Cd3HgZn4Se8 (R3m)

Cd3HgZn4Se8 was derived from CdZnO2 (R3m; itself made from ZnO by substitution) by replacing O by Se, then replacing 25% of the Cd by Hg in an ordered pattern.

Method
We optimised the atoms and lattice with plane-wave PBE in our DFT code, keeping the symmetry. We then ran the hybrid HSE06 (our DFT code) on the result. For comparison we relaxed it with the machine-learned potential MACE-MPA-0.

Computing times, on virtual CPUs of a shared Intel Xeon (Granite Rapids) server
Method | k-points | One run
PBE (our DFT code) | 4×4×4 | 4 min on 1 CPU
r2SCAN+rVV10 (our DFT code) | 4×4×4 | 83 s on 2 CPUs
HSE06 (our DFT code) | 3×3×3 | 3.8 min on 4 CPUs
MACE-MPA-0 | n/a | under 1 s on 1 CPU
One run is the wall time to compute the 16-atom cell from scratch, at fixed geometry with those k-points, plus any analysis of its bands, orbitals and charges, which differs between methods.

Spin-orbit coupling is left out of the properties listed below, though the crystal holds Hg.

Properties
Property | PBE | HSE06 | MACE-MPA-0
Band gap (eV) | 0.37 | 1.32 | n/a
Formation energy (eV/atom) | −0.591 | n/a | −0.602
Volume per atom (Å³) | 26.65 | n/a | 26.93
Bulk modulus (GPa) | 49 | n/a | 46
Harmonic-mean electron mass (m_e) | 0.046 | n/a | n/a

In PBE the gap is direct in this ordered cell; the valence edge is mainly Se p; the conduction edge is mainly Zn s and Se s. Local-orbital LDA in the program SIESTA disagrees on the volume per atom, giving 24.25 Å³.

Stability
At 0 K, PBE finds no imaginary vibration at the zone centre.

Structure
{"space_group": "R3m (No. 160, hexagonal axes)", "abc_angstrom": [8.424, 8.424, 20.817], "angles": [90, 90, 120], "sites": [["Se", "3a", 0, 0, 0.1318], ["Se", "9b", 0, 0.5, 0.1297], ["Se", "9b", 0.3319, 0.166, 0.285], ["Se", "3a", 0, 0, 0.6184], ["Zn", "9b", 0.3352, 0.1676, 0.1662], ["Zn", "3a", 0, 0, 0.4995], ["Hg", "3a", 0, 0, 0.0036], ["Cd", "9b", 0.5002, 0.0004, 0.0013]]}